Relaxed structures: Cd3HgSe3Te

The amount of Sb in Cd3HgSe3Te was varied, by putting it in place of one Cd atom (site 1 of 3) in cells of 32 and 16 atoms. In each cell the atoms and the lattice relaxed.

Cd3HgSe3Te (P3m1), relaxed in SOGGA (VASP):
{"group": "P3m1", "cell": {"a": 4.371, "c": 14.257}, "sites": [["Cd", "1a", 0, 0, 0.2461], ["Cd", "1a", 0, 0, 0.7626], ["Cd", "1c", "2/3", "1/3", 0.0044], ["Hg", "1c", "2/3", "1/3", 0.4874], ["Se", "1a", 0, 0, 0.0609], ["Se", "1c", "2/3", "1/3", 0.3025], ["Se", "1c", "2/3", "1/3", 0.8191], ["Te", "1a", 0, 0, 0.5653]]}

Cd3HgSe3Te (P3m1), relaxed in r2SCAN+rVV10 (our DFT code):
{"group": "P3m1", "cell": {"a": 4.395, "c": 14.337}, "sites": [["Cd", "1a", 0, 0, 0.2462], ["Cd", "1a", 0, 0, 0.7627], ["Cd", "1c", "2/3", "1/3", 0.0045], ["Hg", "1c", "2/3", "1/3", 0.4872], ["Se", "1a", 0, 0, 0.061], ["Se", "1c", "2/3", "1/3", 0.302], ["Se", "1c", "2/3", "1/3", 0.8194], ["Te", "1a", 0, 0, 0.5653]]}

Cd3HgSe3Te (P3m1), relaxed in HSE06 (our DFT code):
{"group": "P3m1", "cell": {"a": 4.427, "c": 14.42}, "sites": [["Cd", "1a", 0, 0, 0.2465], ["Cd", "1a", 0, 0, 0.762], ["Cd", "1c", "2/3", "1/3", 0.0043], ["Hg", "1c", "2/3", "1/3", 0.4882], ["Se", "1a", 0, 0, 0.0611], ["Se", "1c", "2/3", "1/3", 0.3029], ["Se", "1c", "2/3", "1/3", 0.819], ["Te", "1a", 0, 0, 0.5643]]}

Sb substituting for Cd (site 1 of 3) in Cd3HgSe3Te (P3m1), 8.33% Sb, relaxed in r2SCAN (our DFT code):
{"group": "P3m1", "cell": {"a": 8.886, "c": 14.472}, "sites": [["Cd", "1a", 0, 0, 0.0028], ["Cd", "1c", "2/3", "1/3", 0.2391], ["Cd", "3d", 0.0074, 0.5037, 0.0083], ["Cd", "3d", 0.1635, 0.327, 0.7522], ["Cd", "3d", 0.1651, 0.3302, 0.2484], ["Hg", "1a", 0, 0, 0.4938], ["Hg", "3d", 0.5088, 0.0176, 0.4832], ["Sb", "1c", "2/3", "1/3", 0.7996], ["Se", "1a", 0, 0, 0.3052], ["Se", "1a", 0, 0, 0.8171], ["Se", "1c", "2/3", "1/3", 0.0537], ["Se", "3d", 0.0276, 0.5138, 0.8229], ["Se", "3d", 0.1649, 0.3298, 0.0629], ["Se", "3d", 0.5014, 0.0027, 0.2986], ["Te", "1c", "2/3", "1/3", 0.5773], ["Te", "3d", 0.17, 0.34, 0.5585]]}

Sb substituting for Cd (site 1 of 3) in Cd3HgSe3Te (P3m1), 8.33% Sb, relaxed in PBEsol (our DFT code):
{"group": "P3m1", "cell": {"a": 8.811, "c": 14.306}, "sites": [["Cd", "1a", 0, 0, 0.0038], ["Cd", "1c", "2/3", "1/3", 0.2362], ["Cd", "3d", 0.0091, 0.5046, 0.0075], ["Cd", "3d", 0.1627, 0.3254, 0.7514], ["Cd", "3d", 0.166, 0.3321, 0.2494], ["Hg", "1a", 0, 0, 0.4915], ["Hg", "3d", 0.5095, 0.019, 0.4848], ["Sb", "1c", "2/3", "1/3", 0.8013], ["Se", "1a", 0, 0, 0.3041], ["Se", "1a", 0, 0, 0.8176], ["Se", "1c", "2/3", "1/3", 0.0498], ["Se", "3d", 0.0297, 0.5149, 0.822], ["Se", "3d", 0.165, 0.33, 0.0633], ["Se", "3d", 0.5023, 0.0045, 0.2995], ["Te", "1c", "2/3", "1/3", 0.5822], ["Te", "3d", 0.1697, 0.3393, 0.5577]]}

Sb substituting for Cd (site 1 of 3) in Cd3HgSe3Te (P3m1), 8.33% Sb, relaxed in SOGGA (VASP):
{"group": "P3m1", "cell": {"a": 8.79, "c": 14.242}, "sites": [["Cd", "1a", 0, 0, 0.0042], ["Cd", "1c", "2/3", "1/3", 0.2348], ["Cd", "3d", 0.0102, 0.5051, 0.0072], ["Cd", "3d", 0.1624, 0.3247, 0.7506], ["Cd", "3d", 0.1662, 0.3323, 0.2502], ["Hg", "1a", 0, 0, 0.4922], ["Hg", "3d", 0.5109, 0.0217, 0.4852], ["Sb", "1c", "2/3", "1/3", 0.8043], ["Se", "1a", 0, 0, 0.3043], ["Se", "1a", 0, 0, 0.8176], ["Se", "1c", "2/3", "1/3", 0.048], ["Se", "3d", 0.0303, 0.5151, 0.8211], ["Se", "3d", 0.165, 0.33, 0.0636], ["Se", "3d", 0.5028, 0.0055, 0.2995], ["Te", "1c", "2/3", "1/3", 0.5856], ["Te", "3d", 0.17, 0.3401, 0.5566]]}

Sb substituting for Cd (site 1 of 3) in Cd3HgSe3Te (P3m1), 8.33% Sb, relaxed in r2SCAN+rVV10 (our DFT code):
{"group": "P3m1", "cell": {"a": 8.829, "c": 14.379}, "sites": [["Cd", "1a", 0, 0, 0.0028], ["Cd", "1c", "2/3", "1/3", 0.237], ["Cd", "3d", 0.0089, 0.5045, 0.0079], ["Cd", "3d", 0.163, 0.326, 0.7508], ["Cd", "3d", 0.1649, 0.3299, 0.2493], ["Hg", "1a", 0, 0, 0.4951], ["Hg", "3d", 0.5112, 0.0225, 0.4829], ["Sb", "1c", "2/3", "1/3", 0.8029], ["Se", "1a", 0, 0, 0.3062], ["Se", "1a", 0, 0, 0.8169], ["Se", "1c", "2/3", "1/3", 0.0516], ["Se", "3d", 0.0296, 0.5148, 0.8223], ["Se", "3d", 0.1647, 0.3294, 0.0635], ["Se", "3d", 0.502, 0.004, 0.2984], ["Te", "1c", "2/3", "1/3", 0.5831], ["Te", "3d", 0.1709, 0.3418, 0.5573]]}

Sb substituting for Cd (site 1 of 3) in Cd3HgSe3Te (P3m1), 8.33% Sb, relaxed in HSE06 (our DFT code):
{"group": "P3m1", "cell": {"a": 8.897, "c": 14.498}, "sites": [["Cd", "1a", 0, 0, 0.0028], ["Cd", "1c", "2/3", "1/3", 0.2422], ["Cd", "3d", 0.0057, 0.5028, 0.0085], ["Cd", "3d", 0.1639, 0.3278, 0.753], ["Cd", "3d", 0.1655, 0.331, 0.2475], ["Hg", "1a", 0, 0, 0.4915], ["Hg", "3d", 0.5063, 0.0126, 0.4842], ["Sb", "1c", "2/3", "1/3", 0.7948], ["Se", "1a", 0, 0, 0.3047], ["Se", "1a", 0, 0, 0.8168], ["Se", "1c", "2/3", "1/3", 0.0563], ["Se", "3d", 0.0243, 0.5121, 0.8229], ["Se", "3d", 0.1651, 0.3301, 0.0624], ["Se", "3d", 0.5006, 0.0012, 0.2999], ["Te", "1c", "2/3", "1/3", 0.5719], ["Te", "3d", 0.169, 0.338, 0.5589]]}

Sb substituting for Cd (site 1 of 3) in Cd3HgSe3Te (P3m1), 16.7% Sb, relaxed in r2SCAN (our DFT code):
16
Lattice="2.241 -3.808 -0.1831 -4.4183 0.0368 0.1831 1.2077 -0.697 -29.4466" pbc="T T T"
Cd 0.921 -3.049 -29.487
Se 1.061 -3.13 -26.836
Cd 3.298 -4.421 -26.11
Te -3.274 -0.627 -22.907
Hg 1.236 -3.231 -22.007
Se 1.365 -3.305 -19.348
Cd -3.061 -0.75 -18.273
Se -2.923 -0.829 -15.614
Cd 1.601 -3.441 -15.01
Se 0.972 -3.078 -12.427
Sb -3.905 -0.262 -10.613
Te 1.436 -3.347 -8.456
Hg -0.804 -2.054 -7.008
Se -0.409 -2.281 -4.389
Cd 1.833 -3.576 -3.662
Se 1.881 -3.603 -1.009

Sb substituting for Cd (site 1 of 3) in Cd3HgSe3Te (P3m1), 16.7% Sb, relaxed in PBEsol (our DFT code):
16
Lattice="2.2093 -3.7636 -0.1839 -4.3638 0.0316 0.184 1.2091 -0.697 -29.1826" pbc="T T T"
Se 1.053 -3.097 -26.599
Cd 3.265 -4.374 -25.873
Te -3.226 -0.631 -22.697
Hg 1.224 -3.201 -21.797
Se 1.347 -3.271 -19.164
Cd -3.018 -0.751 -18.083
Se -2.883 -0.829 -15.446
Cd 1.577 -3.404 -14.843
Se 0.987 -3.061 -12.269
Sb -3.729 -0.338 -10.519
Te 1.403 -3.298 -8.443
Hg -0.794 -2.029 -6.979
Se -0.436 -2.236 -4.377
Cd 1.78 -3.516 -3.648
Se 1.844 -3.554 -1.016
Cd -0.296 -2.318 -0.047

Sb substituting for Cd (site 1 of 3) in Cd3HgSe3Te (P3m1), 16.7% Sb, relaxed in SOGGA (VASP):
16
Lattice="2.1888 -3.7417 -0.1903 -4.3349 0.0247 0.1903 1.2433 -0.7175 -29.1466" pbc="T T T"
Se 1.074 -3.103 -26.571
Cd 3.273 -4.372 -25.838
Te -3.161 -0.656 -22.661
Hg 1.255 -3.205 -21.762
Se 1.379 -3.276 -19.141
Cd -2.949 -0.777 -18.04
Se -2.788 -0.87 -15.413
Cd 1.64 -3.426 -14.805
Se 0.999 -3.057 -12.256
Sb -3.668 -0.363 -10.469
Te 1.336 -3.253 -8.485
Hg -0.848 -1.991 -6.983
Se -0.451 -2.222 -4.395
Cd 1.754 -3.495 -3.658
Se 1.815 -3.53 -1.033
Cd -0.309 -2.303 -0.048

Sb substituting for Cd (site 1 of 3) in Cd3HgSe3Te (P3m1), 16.7% Sb, relaxed in r2SCAN+rVV10 (our DFT code):
16
Lattice="2.2273 -3.7772 -0.1874 -4.3849 0.0402 0.1874 1.2336 -0.7122 -29.3073" pbc="T T T"
Se 1.104 -3.133 -26.719
Cd -3.288 -0.597 -25.614
Te -3.215 -0.638 -22.798
Hg 1.267 -3.225 -21.892
Se 1.402 -3.301 -19.254
Cd -2.995 -0.763 -18.169
Se -2.847 -0.847 -15.527
Cd 1.651 -3.445 -14.918
Se 0.944 -3.038 -12.374
Sb -3.887 -0.25 -10.546
Te 1.364 -3.283 -8.436
Hg -0.857 -2.001 -6.972
Se -0.383 -2.276 -4.391
Cd 1.845 -3.562 -3.661
Se 1.868 -3.575 -1.023
Cd -0.28 -2.335 -0.046

Sb substituting for Cd (site 1 of 3) in Cd3HgSe3Te (P3m1), 16.7% Sb, relaxed in HSE06 (our DFT code):
16
Lattice="2.2396 -3.8094 -0.1832 -4.4189 0.0348 0.1833 1.2085 -0.6967 -29.454" pbc="T T T"
Cd 0.924 -3.052 -29.494
Se 1.059 -3.13 -26.838
Cd 3.297 -4.422 -26.106
Te -3.267 -0.632 -22.9
Hg 1.241 -3.235 -22.019
Se 1.355 -3.301 -19.361
Cd -3.068 -0.747 -18.276
Se -2.938 -0.823 -15.613
Cd 1.583 -3.433 -15.008
Se 0.994 -3.094 -12.41
Sb -3.884 -0.278 -10.6
Te 1.447 -3.354 -8.469
Hg -0.8 -2.056 -7.027
Se -0.426 -2.273 -4.409
Cd 1.818 -3.569 -3.672
Se 1.883 -3.607 -1.017
